Relaxed structures: Be2GaTi3

Films of Be2GaTi3 with (10-10) faces were cut to different thicknesses. Each has the bulk's composition, and bare surfaces. Indices refer to the conventional cell of the ordered crystal (P-3m1). On the cubic axes of the simpler crystal in which Ga and Be aren't told apart, (10-10) is of the type {211}. The in-plane lattice was held at the bulk's, and all atoms relaxed.

Be2GaTi3 (P-3m1), relaxed in PBEsol (GPAW):
{"group": "P-3m1", "cell": {"a": 4.228, "c": 5.193}, "sites": [["Be", "2d", "1/3", "2/3", 0.322], ["Ga", "1a", 0, 0, 0], ["Ti", "1b", 0, 0, 0.5], ["Ti", "2d", "1/3", "2/3", 0.8094]]}

The (10-10) surface of Be2GaTi3 (P-3m1), 3.7 Å film, relaxed in PBEsol (GPAW):
6
Lattice="4.2276 0 0 0 5.1927 0 0 0 15.4408" pbc="T T F"
Ti 0 4.385 6.503
Be 0 1.839 6.824
Ga 2.114 0 7.72
Ti 2.114 2.596 7.72
Be 0 3.354 8.617
Ti 0 0.808 8.937

The (10-10) surface of Be2GaTi3 (P-3m1), 7.3 Å film, relaxed in PBEsol (GPAW):
12
Lattice="4.2276 0 0 0 5.1927 0 0 0 19.1019" pbc="T T F"
Ti 0 4.418 6.689
Be 0 1.941 6.977
Ga 2.114 0.612 7.238
Ti 2.114 3.133 7.779
Ti 0 0.675 9.005
Be 0 3.25 9.067
Be 2.114 1.943 10.035
Ti 2.114 4.518 10.097
Ti 0 2.059 11.322
Ga 0 4.581 11.864
Be 2.114 3.252 12.125
Ti 2.114 0.775 12.413

The (10-10) surface of Be2GaTi3 (P-3m1), 11.0 Å film, relaxed in PBEsol (GPAW):
18
Lattice="4.2276 0 0 0 5.1927 0 0 0 22.7631" pbc="T T F"
Ti 0 4.154 6.474
Be 0 1.705 6.889
Ga 2.114 0.351 7.177
Ti 2.114 2.904 7.688
Ti 0 0.376 8.878
Be 0 2.982 8.896
Be 2.114 1.608 9.964
Ti 2.114 4.142 10.174
Ga 0 0 11.382
Ti 0 2.596 11.382
Ti 2.114 1.051 12.589
Be 2.114 3.584 12.799
Be 0 2.211 13.867
Ti 0 4.817 13.885
Ti 2.114 2.289 15.076
Ga 2.114 4.841 15.586
Be 0 3.488 15.874
Ti 0 1.039 16.289

The (10-10) surface of Be2GaTi3 (P-3m1), 14.6 Å film, relaxed in PBEsol (GPAW):
24
Lattice="4.2276 0 0 0 5.1927 0 0 0 26.4243" pbc="T T F"
Ti 0 4.253 6.533
Be 0 1.783 6.956
Ga 2.114 0.437 7.278
Ti 2.114 2.996 7.711
Be 0 3.093 8.883
Ti 0 0.477 9
Be 2.114 1.737 9.935
Ti 2.114 4.266 10.188
Ti 0 2.637 11.285
Ga 0 0.017 11.617
Ti 2.114 1.325 12.521
Be 2.114 3.801 12.632
Be 0 1.392 13.792
Ti 0 3.867 13.903
Ga 2.114 5.176 14.807
Ti 2.114 2.556 15.14
Ti 0 0.927 16.236
Be 0 3.455 16.489
Ti 2.114 4.716 17.424
Be 2.114 2.1 17.541
Ti 0 2.197 18.713
Ga 0 4.756 19.146
Be 2.114 3.41 19.468
Ti 2.114 0.94 19.891
